Computed properties of ScTi2BiO6 (I4mm)

The starting structure is that of BiFeO3 (R3m), with half of the Bi replaced by Sc and Fe replaced by Ti in one ordered arrangement.

VASP relaxed the cell in r2SCAN, with PBE PAW potentials (O, Sc_sv, Ti_sv, Bi_d), a 520 eV cutoff, Gaussian smearing of 0.1 eV. A copy was also relaxed with PBEsol (VASP) and the machine-learned potential PET-OMat-S.

Computing times, on virtual CPUs of a shared Intel Xeon server
Method | k-points | One run
r2SCAN (VASP) | 8×8×8 | not given
PBEsol (VASP) | 8×8×8 | not given
MS-B86bl (VASP) | 8×8×8 | not given
v2-sregTM (VASP) | 8×8×8 | not given
HSE06 (VASP) | 5×5×5 | not given
PET-OMat-S | n/a | under 1 s on 1 CPU
PBEsol+DMFT (w2dynamics) | 10×10×10 | 17 min on 8 CPUs
One run is the wall time to compute the 10-atom cell from scratch, at fixed geometry with those k-points, plus any analysis of its bands, orbitals and charges, which differs between methods. DMFT's k-points and times are for primitive cells, which can have fewer atoms, and one run covers its bands and all the iterations of its loop.

A machine-learned potential finds that this structure, once disturbed, distorts and gains at least 67 meV per atom. r2SCAN tends to overstate a metal's moments. The density of states is a broadened average over interpolated bands, and can be 20% or more from the value at the Fermi level itself. The spins were started parallel, and another order may lie lower.

The crystal is tetragonal (I4mm). Its primitive cell in extended XYZ format, in Å:
10
Lattice="2.7054 -2.7315 -0.3769 2.7054 2.7315 -0.3769 -1.3376 0 10.1948" pbc="T T T"
O 2.997 -1.366 3.964
O 2.997 1.366 3.964
O 1.271 0 1.471
O 0.946 1.366 9.041
O 0.946 -1.366 9.041
O -0.704 0 7.092
Sc 1.537 0 3.387
Ti 4.462 0 4.584
Ti -0.312 0 9.908
Bi 2.125 0 7.607

Property | r2SCAN | PBEsol | PET-OMat-S
Formation energy (eV/atom) | −2.789 | −2.622 | n/a
Spin moment per atom (μB) | 0.18 | 0.13 | n/a
Volume per atom (Å³) | 14.79 | 14.24 | 14.77
Bulk modulus (GPa) | n/a | n/a | 96
Density of states at E_F (states/eV per atom) | 0.18 | 0.37 | n/a

It has no band gap in r2SCAN, and the states at the Fermi level are mainly Ti d. Dynamical mean-field theory (PBEsol+DMFT in w2dynamics; U = 4.6 eV and J = 0.57 eV on Ti d; a static U of 8 eV on O p; no 4f states) describes the paramagnet at 600 K. Such results depend on U and J, and some true Mott insulators stay metals. The paramagnet is a Fermi liquid. It has a mass enhancement of 4.2 and unscreened d moments of up to 0.9 μB.

At 0 K, PET-OMat-S finds it unstable, with imaginary vibration in a supercell of 40 atoms (down to 81i cm⁻¹).